Relaxed structures: Sc2S3

In Sc2S3, every S atom was replaced by Se or Te. Each began in the structure of Sc2S3, and the atoms and the lattice relaxed within its symmetry.

Sc2S3 (C2/c), relaxed in LDA (GPAW):
{"group": "C2/c", "cell": {"a": 6.304, "b": 10.729, "c": 6.213, "beta": 109.71}, "sites": [["S", "4d", 0.25, 0.25, 0.5], ["S", "8f", 0.2372, 0.4137, 0.9996], ["Sc", "4e", 0, 0.2448, 0.75], ["Sc", "4e", 0, 0.4135, 0.25]]}

Sc2Se3 (C2/c), relaxed in r2SCAN (VASP):
{"group": "C2/c", "cell": {"a": 6.751, "b": 11.502, "c": 6.642, "beta": 109.77}, "sites": [["Sc", "4e", 0, 0.2464, 0.75], ["Sc", "4e", 0, 0.4125, 0.25], ["Se", "4d", 0.25, 0.25, 0.5], ["Se", "8f", 0.2372, 0.4136, 0.0004]]}

Sc2Se3 (C2/c), relaxed in LDA (GPAW):
{"group": "C2/c", "cell": {"a": 6.548, "b": 11.225, "c": 6.47, "beta": 109.63}, "sites": [["Sc", "4e", 0, 0.2478, 0.75], ["Sc", "4e", 0, 0.4141, 0.25], ["Se", "4d", 0.25, 0.25, 0.5], ["Se", "8f", 0.2446, 0.4157, 0.0006]]}

Sc2Te3 (C2/c), relaxed in r2SCAN (VASP):
{"group": "C2/c", "cell": {"a": 7.259, "b": 12.443, "c": 7.143, "beta": 109.57}, "sites": [["Sc", "4e", 0, 0.2491, 0.75], ["Sc", "4e", 0, 0.4132, 0.25], ["Te", "4d", 0.25, 0.25, 0.5], ["Te", "8f", 0.2432, 0.4152, 0.0003]]}

Sc2Te3 (C2/c), relaxed in LDA (GPAW):
{"group": "C2/c", "cell": {"a": 7.005, "b": 12.073, "c": 6.918, "beta": 109.49}, "sites": [["Sc", "4e", 0, 0.2513, 0.75], ["Sc", "4e", 0, 0.4154, 0.25], ["Te", "4d", 0.25, 0.25, 0.5], ["Te", "8f", 0.2468, 0.082, 0.9989]]}

Sc2Se3 (C2/c), held on the lattice of Sc2S3, relaxed in r2SCAN (VASP):
{"group": "C2/c", "cell": {"a": 6.488, "b": 10.977, "c": 6.367, "beta": 109.9}, "sites": [["Sc", "4e", 0, 0.2508, 0.75], ["Sc", "4e", 0, 0.4152, 0.25], ["Se", "4d", 0.25, 0.25, 0.5], ["Se", "8f", 0.2455, 0.0807, 0.9969]]}

Sc2Se3 (C2/c), held on the lattice of Sc2S3, relaxed in PBEsol (VASP):
{"group": "C2/c", "cell": {"a": 6.391, "b": 10.85, "c": 6.281, "beta": 109.74}, "sites": [["Sc", "4e", 0, 0.2533, 0.75], ["Sc", "4e", 0, 0.4163, 0.25], ["Se", "4d", 0.25, 0.25, 0.5], ["Se", "8f", 0.2385, 0.0789, 0.9957]]}

Sc2Se3 (C2/c), held on the lattice of Sc2S3, relaxed in LDA (GPAW):
{"group": "C2/c", "cell": {"a": 6.305, "b": 10.729, "c": 6.213, "beta": 109.71}, "sites": [["Sc", "4e", 0, 0.2535, 0.75], ["Sc", "4e", 0, 0.4165, 0.25], ["Se", "4d", 0.25, 0.25, 0.5], ["Se", "8f", 0.2372, 0.0787, 0.9957]]}
